Relaxed structures: K2NaCl3

Biaxial strain was applied to K2NaCl3 in the (0001) plane. Positive strain is tensile. Indices refer to the conventional cell of the ordered crystal (P-3m1). On the cubic axes of the simpler crystal in which Na and K aren't told apart, (0001) is of the type {111}. The atoms and the rest of the lattice relaxed, so that the only stress is the imposed one.

K2NaCl3 (P-3m1), relaxed in PBEsol (VASP):
{"group": "P-3m1", "cell": {"a": 4.25, "c": 10.518}, "sites": [["Cl", "1b", 0, 0, 0.5], ["Cl", "2d", "1/3", "2/3", 0.8562], ["K", "2d", "1/3", "2/3", 0.3221], ["Na", "1a", 0, 0, 0]]}

K2NaCl3 (P-3m1), -1.5% biaxial strain in the (0001) plane, relaxed in PBEsol (VASP):
{"group": "P-3m1", "cell": {"a": 4.186, "c": 10.669}, "sites": [["Cl", "1b", 0, 0, 0.5], ["Cl", "2d", "1/3", "2/3", 0.8562], ["K", "2d", "1/3", "2/3", 0.3221], ["Na", "1a", 0, 0, 0]]}

K2NaCl3 (P-3m1), -0.75% biaxial strain in the (0001) plane, relaxed in PBEsol (VASP):
{"group": "P-3m1", "cell": {"a": 4.218, "c": 10.594}, "sites": [["Cl", "1b", 0, 0, 0.5], ["Cl", "2d", "1/3", "2/3", 0.8562], ["K", "2d", "1/3", "2/3", 0.3221], ["Na", "1a", 0, 0, 0]]}

K2NaCl3 (P-3m1), +0.75% biaxial strain in the (0001) plane, relaxed in PBEsol (VASP):
{"group": "P-3m1", "cell": {"a": 4.282, "c": 10.444}, "sites": [["Cl", "1b", 0, 0, 0.5], ["Cl", "2d", "1/3", "2/3", 0.8561], ["K", "2d", "1/3", "2/3", 0.3221], ["Na", "1a", 0, 0, 0]]}

K2NaCl3 (P-3m1), +1.5% biaxial strain in the (0001) plane, relaxed in PBEsol (VASP):
{"group": "P-3m1", "cell": {"a": 4.314, "c": 10.367}, "sites": [["Cl", "1b", 0, 0, 0.5], ["Cl", "2d", "1/3", "2/3", 0.8561], ["K", "2d", "1/3", "2/3", 0.322], ["Na", "1a", 0, 0, 0]]}

K2NaCl3 (P-3m1), +1.5% biaxial strain in the (0001) plane, other dimensions held, relaxed in PBEsol (VASP):
{"group": "P-3m1", "cell": {"a": 4.314, "c": 10.519}, "sites": [["Cl", "1b", 0, 0, 0.5], ["Cl", "2d", "1/3", "2/3", 0.8557], ["K", "2d", "1/3", "2/3", 0.3223], ["Na", "1a", 0, 0, 0]]}
